Relaxed structures: WS3

The crystal structure of WS3 was changed from P4/nmm to P6/mmm, Pm-3m or P-421m. The composition was held, and the atoms and the lattice relaxed within each structure's symmetry.

WS3 (P4/nmm), unstable to distortion according to a learned potential, relaxed in PBE+D3(BJ) (VASP):
{"group": "P4/nmm", "origin": 2, "cell": {"a": 6.309, "c": 5.701}, "sites": [["S", "2c", 0.25, 0.25, 0.4781], ["S", "4d", 0, 0, 0], ["W", "2c", 0.25, 0.25, 0.1055]]}

WS3 (P6/mmm), unstable to distortion according to a learned potential, relaxed in PBE+D3(BJ) (VASP):
{"group": "P6/mmm", "cell": {"a": 9.04, "c": 4.646}, "sites": [["S", "3g", 0, 0.5, 0.5], ["S", "6l", 0.2117, 0.4235, 0], ["W", "3f", 0, 0.5, 0]]}

WS3 (Pm-3m), unstable to distortion according to a learned potential, relaxed in PBE+D3(BJ) (VASP):
{"group": "Pm-3m", "cell": {"a": 4.649}, "sites": [["S", "3d", 0, 0, 0.5], ["W", "1a", 0, 0, 0]]}

WS3 (P-421m), unstable to distortion according to a learned potential, relaxed in PBE+D3(BJ) (VASP):
{"group": "P-42_1m", "cell": {"a": 11.331, "c": 3.744}, "sites": [["S", "4e", 0.1386, 0.6386, 0.5041], ["S", "8f", 0.0908, 0.1964, 0.9952], ["W", "4e", 0.2232, 0.7232, 0.0043]]}
